Relaxed structures: Ti2CN

Biaxial strain was applied to Ti2CN in the (100) plane. Positive strain is tensile. Indices refer to the conventional cell of the ordered crystal (Pmm2). On the hexagonal axes of the simpler crystal in which C and N aren't told apart, (100) is of the type {0001}. The atoms and the rest of the lattice relaxed, so that the only stress is the imposed one.

Ti2CN (Pmm2), -1.2% biaxial strain in the (100) plane, relaxed in PBE (ABINIT):
{"group": "Pmm2", "cell": {"a": 2.7, "b": 2.942, "c": 5.091}, "sites": [["C", "1b", 0, 0.5, 0.3308], ["N", "1a", 0, 0, 0.8357], ["Ti", "1c", 0.5, 0, 0.5008], ["Ti", "1d", 0.5, 0.5, 0.9994]]}

Ti2CN (Pmm2), -1.2% biaxial strain in the (100) plane, relaxed in r2SCAN (VASP):
{"group": "Pmm2", "cell": {"a": 2.691, "b": 2.938, "c": 5.086}, "sites": [["C", "1b", 0, 0.5, 0.3309], ["N", "1a", 0, 0, 0.8355], ["Ti", "1c", 0.5, 0, 0.5003], ["Ti", "1d", 0.5, 0.5, 0.9999]]}

Ti2CN (Pmm2), +1.2% biaxial strain in the (100) plane, relaxed in PBE (ABINIT):
{"group": "Pmm2", "cell": {"a": 2.678, "b": 3.013, "c": 5.215}, "sites": [["C", "1b", 0, 0.5, 0.3311], ["N", "1a", 0, 0, 0.8359], ["Ti", "1c", 0.5, 0, 0.5012], ["Ti", "1d", 0.5, 0.5, 0.9984]]}

Ti2CN (Pmm2), +1.2% biaxial strain in the (100) plane, relaxed in r2SCAN (VASP):
{"group": "Pmm2", "cell": {"a": 2.669, "b": 3.01, "c": 5.21}, "sites": [["C", "1b", 0, 0.5, 0.3313], ["N", "1a", 0, 0, 0.8356], ["Ti", "1c", 0.5, 0, 0.5007], ["Ti", "1d", 0.5, 0.5, 0.9991]]}

Ti2CN (Pmm2), +2.4% biaxial strain in the (100) plane, relaxed in PBE (ABINIT):
{"group": "Pmm2", "cell": {"a": 2.665, "b": 3.049, "c": 5.277}, "sites": [["C", "1b", 0, 0.5, 0.3313], ["N", "1a", 0, 0, 0.8358], ["Ti", "1c", 0.5, 0, 0.502], ["Ti", "1d", 0.5, 0.5, 0.9976]]}

Ti2CN (Pmm2), +2.4% biaxial strain in the (100) plane, relaxed in r2SCAN (VASP):
{"group": "Pmm2", "cell": {"a": 2.656, "b": 3.045, "c": 5.272}, "sites": [["C", "1b", 0, 0.5, 0.3317], ["N", "1a", 0, 0, 0.8356], ["Ti", "1c", 0.5, 0, 0.5012], ["Ti", "1d", 0.5, 0.5, 0.9982]]}

Ti2CN (Pmm2), +2.4% biaxial strain in the (100) plane, other dimensions held, relaxed in PBE (ABINIT):
{"group": "Pmm2", "cell": {"a": 2.69, "b": 3.049, "c": 5.277}, "sites": [["C", "1b", 0, 0.5, 0.3312], ["N", "1a", 0, 0, 0.8359], ["Ti", "1c", 0.5, 0, 0.5013], ["Ti", "1d", 0.5, 0.5, 0.9983]]}

Ti2CN (Pmm2), +2.4% biaxial strain in the (100) plane, other dimensions held, relaxed in r2SCAN (VASP):
{"group": "Pmm2", "cell": {"a": 2.681, "b": 3.045, "c": 5.272}, "sites": [["C", "1b", 0, 0.5, 0.3315], ["N", "1a", 0, 0, 0.8357], ["Ti", "1c", 0.5, 0, 0.5006], ["Ti", "1d", 0.5, 0.5, 0.9989]]}
